Relaxed structures: LuFeCrO4

In LuFeCrO4, every Lu atom was replaced by In, La or Gd. Each began in the structure of LuFeCrO4, and the atoms and the lattice relaxed within its symmetry.

LaFeCrO4 (R3m), held on the lattice of LuFeCrO4, spin-polarized, relaxed in PBE (VASP):
{"group": "R3m", "cell": {"a": 3.439, "c": 25.173}, "sites": [["Cr", "3a", 0, 0, 0.2099], ["Fe", "3a", 0, 0, 0.7884], ["La", "3a", 0, 0, 0.9991], ["O", "3a", 0, 0, 0.1306], ["O", "3a", 0, 0, 0.2852], ["O", "3a", 0, 0, 0.7129], ["O", "3a", 0, 0, 0.8739]]}
